Trigonal CuGeSb2Se5 from first principles

CuGeSb2Se5 was derived from CuGeSb2Te5 (P3m1; itself made from Ge2Sb2Te5 by substitution) by replacing Te by Se.

Method
rev-vdW-DF2: plane-wave DFT (VASP), gave the structure

Computing times, on virtual CPUs of a shared server
Method | k-points | One run
rev-vdW-DF2 (VASP) | 10×10×2 | not given
r2SCAN (GPAW) | 10×10×2 | 12 min on 8 CPUs
One run is the wall time to compute the 9-atom cell from scratch, at fixed geometry with those k-points, plus any analysis of its bands, orbitals and charges, which differs between methods.

A machine-learned potential finds that this structure, once disturbed, distorts and gains at least 8 meV per atom. The density of states is a broadened average over interpolated bands, and can be 20% or more from the value at the Fermi level itself. The k-mesh alone can make changes of about 3% in the density of states, so its trend here is hardly resolved.

Properties
Formation energy (eV/atom): rev-vdW-DF2 gives −0.211
Volume per atom (Å³): rev-vdW-DF2 gives 23.38
Density of states at E_F (states/eV per atom): rev-vdW-DF2 gives 0.45

It has no band gap in rev-vdW-DF2.

Structure
The crystal is trigonal (P3m1). Its primitive cell in POSCAR format:
CuGeSb2Se5
1.0
3.4203 0 -1.9747
-3.4203 0 -1.9747
0 15.5784 0
Cu Ge Sb Se
1 1 2 5
Direct
0.6667 0.3333 0.1034
0.3333 0.6667 0.9135
0 0 0.6832
0 0 0.3051
0 0 0.0136
0.6667 0.3333 0.8078
0.3333 0.6667 0.185
0.3333 0.6667 0.5793
0.6667 0.3333 0.4091